Relaxed structures: Cu2ZnSnSSe3

Biaxial strain was applied to Cu2ZnSnSSe3 in the (001) plane. Positive strain is tensile. Indices refer to the conventional cell of the ordered crystal (Cm). On the tetragonal axes of the simpler crystal in which S and Se aren't told apart, (001) is of the type {001}. The atoms and the rest of the lattice relaxed, so that the only stress is the imposed one.

Cu2ZnSnSSe3 (Cm), relaxed in PBEsol+D3(BJ) (VASP):
{"group": "Cm", "cell": {"a": 7.795, "b": 7.848, "c": 6.764, "beta": 125.08}, "sites": [["Cu", "4b", 0.006, 0.2639, 0.5109], ["S", "2a", 0.1253, 0.5, 0.732], ["Se", "2a", 0.1014, 0, 0.7206], ["Se", "4b", 0.1351, 0.2374, 0.27], ["Sn", "2a", 0.0034, 0.5, 0.9967], ["Zn", "2a", 0.4877, 0.5, 0.9888]]}

Cu2ZnSnSSe3 (Cm), relaxed in PBE+D3 (CP2K):
{"group": "Cm", "cell": {"a": 7.942, "b": 7.988, "c": 6.903, "beta": 125.09}, "sites": [["Cu", "4b", 0.4961, 0.2656, 0.4899], ["S", "2a", 0.392, 0.5, 0.2663], ["Se", "2a", 0.3802, 0, 0.2786], ["Se", "4b", 0.3656, 0.2615, 0.731], ["Sn", "2a", 0.006, 0.5, 0.0037], ["Zn", "2a", 0.4984, 0.5, 0.0096]]}

Cu2ZnSnSSe3 (Cm), +1% biaxial strain in the (001) plane, relaxed in PBEsol (GPAW):
{"group": "Cm", "cell": {"a": 7.958, "b": 8.011, "c": 6.803, "beta": 125.68}, "sites": [["Cu", "4b", 0.006, 0.2635, 0.5108], ["S", "2a", 0.1245, 0.5, 0.7325], ["Se", "2a", 0.1028, 0, 0.7215], ["Se", "4b", 0.1349, 0.2388, 0.2694], ["Sn", "2a", 0.0033, 0.5, 0.9963], ["Zn", "2a", 0.4878, 0.5, 0.9892]]}

Cu2ZnSnSSe3 (Cm), +1% biaxial strain in the (001) plane, relaxed in PBEsol+D3(BJ) (VASP):
{"group": "Cm", "cell": {"a": 7.874, "b": 7.928, "c": 6.723, "beta": 125.71}, "sites": [["Cu", "4b", 0.0061, 0.2637, 0.5111], ["S", "2a", 0.1246, 0.5, 0.7312], ["Se", "2a", 0.1013, 0, 0.7197], ["Se", "4b", 0.1356, 0.2378, 0.2708], ["Sn", "2a", 0.0034, 0.5, 0.9967], ["Zn", "2a", 0.4875, 0.5, 0.9886]]}

Cu2ZnSnSSe3 (Cm), +1% biaxial strain in the (001) plane, relaxed in PBE+D3 (CP2K):
{"group": "Cm", "cell": {"a": 8.021, "b": 8.068, "c": 6.868, "beta": 125.71}, "sites": [["Cu", "4b", 0.496, 0.2644, 0.4897], ["S", "2a", 0.3924, 0.5, 0.2678], ["Se", "2a", 0.3806, 0, 0.2787], ["Se", "4b", 0.3654, 0.2613, 0.7303], ["Sn", "2a", 0.0062, 0.5, 0.0034], ["Zn", "2a", 0.4981, 0.5, 0.0101]]}

Cu2ZnSnSSe3 (Cm), +2% biaxial strain in the (001) plane, relaxed in PBEsol (GPAW):
{"group": "Cm", "cell": {"a": 8.036, "b": 8.09, "c": 6.766, "beta": 126.3}, "sites": [["Cu", "4b", 0.006, 0.2633, 0.511], ["S", "2a", 0.1238, 0.5, 0.7316], ["Se", "2a", 0.1027, 0, 0.7207], ["Se", "4b", 0.1353, 0.2392, 0.2702], ["Sn", "2a", 0.0033, 0.5, 0.9961], ["Zn", "2a", 0.4877, 0.5, 0.9892]]}

Cu2ZnSnSSe3 (Cm), +2% biaxial strain in the (001) plane, relaxed in PBEsol+D3(BJ) (VASP):
{"group": "Cm", "cell": {"a": 7.952, "b": 8.006, "c": 6.683, "beta": 126.37}, "sites": [["Cu", "4b", 0.0062, 0.2635, 0.5113], ["S", "2a", 0.1239, 0.5, 0.7303], ["Se", "2a", 0.101, 0, 0.7189], ["Se", "4b", 0.136, 0.2382, 0.2716], ["Sn", "2a", 0.0033, 0.5, 0.9965], ["Zn", "2a", 0.4873, 0.5, 0.9885]]}

Cu2ZnSnSSe3 (Cm), +2% biaxial strain in the (001) plane, relaxed in PBE+D3 (CP2K):
{"group": "Cm", "cell": {"a": 8.1, "b": 8.148, "c": 6.832, "beta": 126.35}, "sites": [["Cu", "4b", 0.4959, 0.2644, 0.4896], ["S", "2a", 0.3927, 0.5, 0.2686], ["Se", "2a", 0.3813, 0, 0.2796], ["Se", "4b", 0.3649, 0.261, 0.7294], ["Sn", "2a", 0.0063, 0.5, 0.0035], ["Zn", "2a", 0.4981, 0.5, 0.0102]]}

Cu2ZnSnSSe3 (Cm), +3% biaxial strain in the (001) plane, relaxed in PBEsol (GPAW):
{"group": "Cm", "cell": {"a": 8.115, "b": 8.169, "c": 6.73, "beta": 126.95}, "sites": [["Cu", "4b", 0.4941, 0.2368, 0.489], ["S", "2a", 0.3767, 0, 0.2692], ["Se", "2a", 0.3975, 0.5, 0.2802], ["Se", "4b", 0.3643, 0.2604, 0.729], ["Sn", "2a", 0.4967, 0, 0.004], ["Zn", "2a", 0.0123, 0, 0.0108]]}

Cu2ZnSnSSe3 (Cm), +3% biaxial strain in the (001) plane, relaxed in PBEsol+D3(BJ) (VASP):
{"group": "Cm", "cell": {"a": 8.03, "b": 8.085, "c": 6.644, "beta": 127.03}, "sites": [["Cu", "4b", 0.0062, 0.2633, 0.5114], ["S", "2a", 0.1234, 0.5, 0.7295], ["Se", "2a", 0.1009, 0, 0.718], ["Se", "4b", 0.1364, 0.2386, 0.2724], ["Sn", "2a", 0.0033, 0.5, 0.9963], ["Zn", "2a", 0.4873, 0.5, 0.9887]]}

Cu2ZnSnSSe3 (Cm), +3% biaxial strain in the (001) plane, relaxed in r2SCAN (VASP):
{"group": "Cm", "cell": {"a": 8.157, "b": 8.203, "c": 6.787, "beta": 126.84}, "sites": [["Cu", "4b", 0.006, 0.2639, 0.5111], ["S", "2a", 0.1232, 0.5, 0.7339], ["Se", "2a", 0.1053, 0, 0.7227], ["Se", "4b", 0.1342, 0.2413, 0.268], ["Sn", "2a", 0.0028, 0.5, 0.9954], ["Zn", "2a", 0.4883, 0.5, 0.9896]]}

Cu2ZnSnSSe3 (Cm), +3% biaxial strain in the (001) plane, relaxed in PBE+D3 (CP2K):
{"group": "Cm", "cell": {"a": 8.18, "b": 8.228, "c": 6.797, "beta": 126.99}, "sites": [["Cu", "4b", 0.4957, 0.2644, 0.4896], ["S", "2a", 0.3929, 0.5, 0.2693], ["Se", "2a", 0.3821, 0, 0.2805], ["Se", "4b", 0.3644, 0.2608, 0.7286], ["Sn", "2a", 0.0063, 0.5, 0.0034], ["Zn", "2a", 0.4985, 0.5, 0.0105]]}

Cu2ZnSnSSe3 (Cm), +3% biaxial strain in the (001) plane, other dimensions held, relaxed in PBEsol (GPAW):
{"group": "Cm", "cell": {"a": 8.115, "b": 8.169, "c": 6.91, "beta": 125.86}, "sites": [["Cu", "4b", 0.0059, 0.2637, 0.5107], ["S", "2a", 0.1235, 0.5, 0.7324], ["Se", "2a", 0.1043, 0, 0.7224], ["Se", "4b", 0.1346, 0.2402, 0.2691], ["Sn", "2a", 0.0032, 0.5, 0.9959], ["Zn", "2a", 0.4881, 0.5, 0.9898]]}

Cu2ZnSnSSe3 (Cm), +3% biaxial strain in the (001) plane, other dimensions held, relaxed in PBEsol+D3(BJ) (VASP):
{"group": "Cm", "cell": {"a": 8.03, "b": 8.085, "c": 6.831, "beta": 125.9}, "sites": [["Cu", "4b", 0.0062, 0.2638, 0.511], ["S", "2a", 0.1235, 0.5, 0.7311], ["Se", "2a", 0.1026, 0, 0.7207], ["Se", "4b", 0.1353, 0.2393, 0.2704], ["Sn", "2a", 0.0032, 0.5, 0.9961], ["Zn", "2a", 0.4877, 0.5, 0.9894]]}

Cu2ZnSnSSe3 (Cm), +3% biaxial strain in the (001) plane, other dimensions held, relaxed in PBE+D3 (CP2K):
{"group": "Cm", "cell": {"a": 8.18, "b": 8.228, "c": 6.972, "beta": 125.9}, "sites": [["Cu", "4b", 0.004, 0.2352, 0.5102], ["S", "2a", 0.108, 0, 0.7319], ["Se", "2a", 0.1189, 0.5, 0.7219], ["Se", "4b", 0.1348, 0.2397, 0.2696], ["Sn", "2a", 0.4937, 0, 0.9964], ["Zn", "2a", 0.0018, 0, 0.9902]]}
